Relaxed structures: ZnP2

The amount of Pd in ZnP2 was varied, by putting it in place of one P atom (site 4 of 4) in cells of 48 and 24 atoms. In each cell the atoms and the lattice relaxed.

Pd substituting for P (site 4 of 4) in ZnP2 (P21/c), 3.12% Pd, relaxed in r2SCAN:
48
Lattice="-7.1898 -0.0276 -7.3872 -1.6373 -7.2633 7.3867 -1.5974 7.2709 7.4028" pbc="T T T"
P -7.161 -1.808 -4.489
Zn -7.103 1.788 -4.518
P -5.776 -0.132 -4.229
Zn -4.923 -0.709 -2.048
P -2.97 0.519 -1.629
Zn -7.93 -5.453 -0.763
P -7.96 -1.866 -0.763
Zn -7.895 1.839 -0.721
P -7.905 5.351 -0.727
P -6.572 -3.535 -0.539
P -6.632 -0.146 -0.431
P -6.566 3.707 -0.287
P -2.209 0.138 0.416
Zn -5.666 -2.914 1.579
P -5.832 -0.529 1.603
Zn -5.691 4.356 1.782
P -3.76 -4.163 2.081
Zn -3.896 0.715 2.056
P -3.746 3.112 2.134
P -8.739 -1.859 2.898
Zn -8.712 1.758 2.926
P -7.397 -3.561 3.019
P -7.371 -0.167 3.159
P -7.447 3.745 3.28
P -2.988 -3.753 4.123
P -3.015 0.142 4.237
P -2.944 3.501 4.164
Zn -1.697 -1.789 4.476
P -1.6 1.802 4.497
Pd -6.924 -3.284 5.236
P -6.663 4.158 5.305
Zn -6.529 -0.682 5.363
Zn -4.72 -4.317 5.731
Zn -4.701 2.942 5.741
P -4.557 0.529 5.782
P -8.251 -0.162 6.985
P -3.812 0.139 7.835
P -3.893 -3.733 7.932
P -3.839 3.508 7.929
P -2.515 -5.419 8.142
Zn -2.536 -1.82 8.162
P -2.464 1.83 8.182
Zn -2.517 5.449 8.16
P -7.465 -0.523 9.035
Zn -5.516 0.709 9.451
P -4.648 0.117 11.631
Zn -3.277 -1.808 11.885
P -3.261 1.796 11.88

Pd substituting for P (site 4 of 4) in ZnP2 (P21/c), 3.12% Pd, relaxed in PBEsol:
48
Lattice="-7.1452 -0.0315 -7.3425 -1.6301 -7.222 7.3409 -1.5858 7.232 7.3604" pbc="T T T"
P -7.127 -1.803 -4.468
Zn -7.059 1.774 -4.493
P -5.743 -0.13 -4.195
Zn -4.891 -0.706 -2.036
P -2.963 0.534 -1.625
Zn -7.877 -5.428 -0.756
P -7.918 -1.856 -0.758
Zn -7.837 1.827 -0.714
P -7.858 5.318 -0.72
P -6.532 -3.523 -0.527
P -6.584 -0.142 -0.435
P -6.517 3.68 -0.261
P -2.205 0.136 0.416
Zn -5.616 -2.892 1.56
P -5.788 -0.533 1.596
Zn -5.645 4.339 1.791
Zn -3.869 0.712 2.046
P -3.739 -4.15 2.068
P -3.724 3.087 2.122
P -8.692 -1.858 2.881
Zn -8.653 1.742 2.913
P -7.339 -3.554 2.98
P -7.323 -0.169 3.153
P -7.398 3.716 3.253
P -2.977 -3.725 4.108
P -2.994 0.14 4.206
P -2.926 3.486 4.151
Zn -1.69 -1.781 4.449
P -1.576 1.794 4.475
Pd -6.933 -3.28 5.191
Zn -6.481 -0.715 5.335
P -6.616 4.144 5.275
Zn -4.719 -4.274 5.687
P -4.54 0.533 5.745
Zn -4.673 2.924 5.707
P -8.191 -0.159 6.938
P -3.794 0.136 7.794
P -3.875 -3.704 7.869
P -3.812 3.493 7.872
P -2.496 -5.386 8.09
Zn -2.528 -1.807 8.112
P -2.437 1.819 8.136
Zn -2.508 5.426 8.107
P -7.412 -0.524 8.987
Zn -5.479 0.706 9.398
P -4.62 0.117 11.556
Zn -3.261 -1.795 11.815
P -3.232 1.792 11.814

Pd substituting for P (site 4 of 4) in ZnP2 (P21/c), 3.12% Pd, relaxed in r2SCAN+D3(BJ)-ATM:
48
Lattice="-7.1623 -0.0292 -7.3545 -1.631 -7.2277 7.3524 -1.5889 7.2356 7.3694" pbc="T T T"
P -7.136 -1.8 -4.471
Zn -7.075 1.778 -4.499
P -5.755 -0.129 -4.207
Zn -4.902 -0.706 -2.039
P -2.963 0.518 -1.624
Zn -7.896 -5.43 -0.76
P -7.93 -1.859 -0.761
Zn -7.861 1.827 -0.718
P -7.873 5.323 -0.723
P -6.545 -3.524 -0.535
P -6.603 -0.144 -0.433
P -6.537 3.683 -0.275
P -2.205 0.135 0.415
Zn -5.636 -2.896 1.568
P -5.806 -0.524 1.595
Zn -5.662 4.339 1.781
Zn -3.881 0.713 2.046
P -3.746 -4.142 2.071
P -3.731 3.1 2.125
P -8.705 -1.852 2.884
Zn -8.674 1.748 2.913
P -7.363 -3.549 2.994
P -7.339 -0.165 3.148
P -7.415 3.722 3.261
P -2.979 -3.73 4.107
P -2.933 3.487 4.149
P -3.003 0.139 4.214
Zn -1.692 -1.781 4.455
P -1.59 1.794 4.478
Pd -6.907 -3.279 5.208
Zn -6.498 -0.695 5.339
P -6.633 4.135 5.28
Zn -4.708 -4.29 5.701
Zn -4.683 2.926 5.714
P -4.542 0.522 5.754
P -8.213 -0.16 6.95
P -3.799 0.135 7.801
P -3.88 -3.71 7.891
P -3.822 3.494 7.889
P -2.504 -5.392 8.103
Zn -2.528 -1.81 8.124
P -2.451 1.82 8.146
Zn -2.508 5.425 8.121
P -7.432 -0.517 8.994
Zn -5.493 0.706 9.408
P -4.629 0.114 11.575
Zn -3.264 -1.799 11.831
P -3.245 1.788 11.827

Pd substituting for P (site 4 of 4) in ZnP2 (P21/c), 3.12% Pd, relaxed in HSE06:
48
Lattice="-7.2342 -0.0281 -7.4304 -1.6468 -7.3083 7.4292 -1.605 7.3143 7.4442" pbc="T T T"
P -7.187 -1.817 -4.511
Zn -7.152 1.797 -4.548
P -5.809 -0.143 -4.265
Zn -4.95 -0.708 -2.058
P -2.971 0.524 -1.634
Zn -7.988 -5.482 -0.769
P -7.99 -1.878 -0.764
Zn -7.945 1.858 -0.726
P -7.93 5.378 -0.727
P -6.608 -3.547 -0.556
P -6.677 -0.156 -0.42
P -6.595 3.736 -0.294
P -2.217 0.148 0.407
Zn -5.69 -2.935 1.586
P -5.881 -0.537 1.608
Zn -5.718 4.378 1.799
P -3.765 -4.19 2.1
Zn -3.922 0.716 2.065
P -3.752 3.129 2.149
P -8.772 -1.876 2.914
Zn -8.773 1.763 2.938
P -7.445 -3.578 3.031
P -7.413 -0.182 3.163
P -7.496 3.776 3.31
P -3.001 -3.786 4.137
P -2.955 3.511 4.176
P -3.035 0.152 4.273
Zn -1.699 -1.797 4.504
P -1.624 1.81 4.521
Pd -6.997 -3.313 5.252
P -6.717 4.185 5.329
Zn -6.568 -0.672 5.394
Zn -4.762 -4.34 5.76
P -4.567 0.535 5.82
Zn -4.73 2.964 5.773
P -8.305 -0.175 7.038
P -3.829 0.149 7.866
P -3.921 -3.768 7.989
P -3.862 3.519 7.985
P -2.547 -5.451 8.184
Zn -2.547 -1.837 8.207
P -2.495 1.842 8.223
Zn -2.522 5.478 8.208
P -7.523 -0.529 9.081
Zn -5.551 0.71 9.504
P -4.676 0.126 11.709
P -3.297 1.805 11.944
Zn -3.288 -1.821 11.954

Pd substituting for P (site 4 of 4) in ZnP2 (P21/c), 6.25% Pd, spin-polarized, relaxed in r2SCAN:
24
Lattice="0.035 7.2748 0.0137 -1.6269 0.0061 7.4435 8.7956 0.0424 -0.0215" pbc="T T T"
P 6.575 0.176 0.401
P 6.563 3.565 0.539
P 7.922 1.866 0.751
Zn 7.9 5.501 0.752
P 3.001 6.788 1.639
Zn 3.173 4.42 1.701
Zn 4.905 0.757 2.066
P 5.074 3.153 2.122
Zn 0.086 1.802 2.892
P 0.078 5.442 2.908
P 1.408 3.737 3.079
P 1.44 7.143 3.168
P 5.859 3.56 4.157
P 5.793 0.175 4.253
P 7.196 1.851 4.513
Zn 7.171 5.511 4.511
Pd 1.929 4.055 5.273
Zn 2.266 6.679 5.381
P 4.229 0.558 5.785
Zn 4.13 2.992 5.772
Zn -0.719 1.867 6.717
P -0.724 5.392 6.707
P 0.57 7.145 7.037
P 0.621 3.742 7.106

Pd substituting for P (site 4 of 4) in ZnP2 (P21/c), 6.25% Pd, spin-polarized, relaxed in PBEsol:
24
Lattice="0.0387 7.2383 0.015 -1.6156 0.0065 7.4028 8.7361 0.0469 -0.021" pbc="T T T"
P 6.522 0.18 0.401
P 6.52 3.556 0.525
P 7.879 1.861 0.746
Zn 7.841 5.483 0.742
P 2.994 6.756 1.635
Zn 3.177 4.415 1.701
Zn 4.878 0.758 2.061
P 5.045 3.132 2.116
Zn 0.086 1.788 2.876
P 0.07 5.411 2.886
P 1.406 3.709 3.038
P 1.434 7.108 3.162
P 5.759 0.181 4.228
P 5.818 3.554 4.151
P 7.163 1.852 4.496
Zn 7.125 5.488 4.49
Pd 1.875 4.027 5.229
Zn 2.263 6.617 5.354
P 4.187 0.575 5.748
Zn 4.079 2.992 5.737
Zn -0.702 1.857 6.683
P -0.719 5.365 6.673
P 0.58 7.114 6.994
P 0.629 3.72 7.087

Pd substituting for P (site 4 of 4) in ZnP2 (P21/c), 6.25% Pd, spin-polarized, relaxed in r2SCAN+D3(BJ)-ATM:
24
Lattice="0.0369 7.2388 0.0142 -1.6196 0.0061 7.4101 8.7615 0.0446 -0.0202" pbc="T T T"
P 6.544 0.174 0.401
P 6.537 3.553 0.533
P 7.892 1.858 0.748
Zn 7.868 5.477 0.748
P 2.993 6.762 1.634
Zn 3.172 4.407 1.698
Zn 4.886 0.756 2.058
P 5.055 3.141 2.115
Zn 0.086 1.792 2.879
P 0.078 5.415 2.894
P 1.406 3.713 3.056
P 1.437 7.111 3.159
P 5.836 3.55 4.144
P 5.772 0.174 4.232
P 7.172 1.845 4.495
Zn 7.145 5.486 4.494
Pd 1.918 4.031 5.247
Zn 2.264 6.641 5.36
Zn 4.109 2.982 5.744
P 4.21 0.557 5.757
Zn -0.713 1.855 6.688
P -0.718 5.364 6.679
P 0.574 7.113 7.004
P 0.624 3.718 7.083
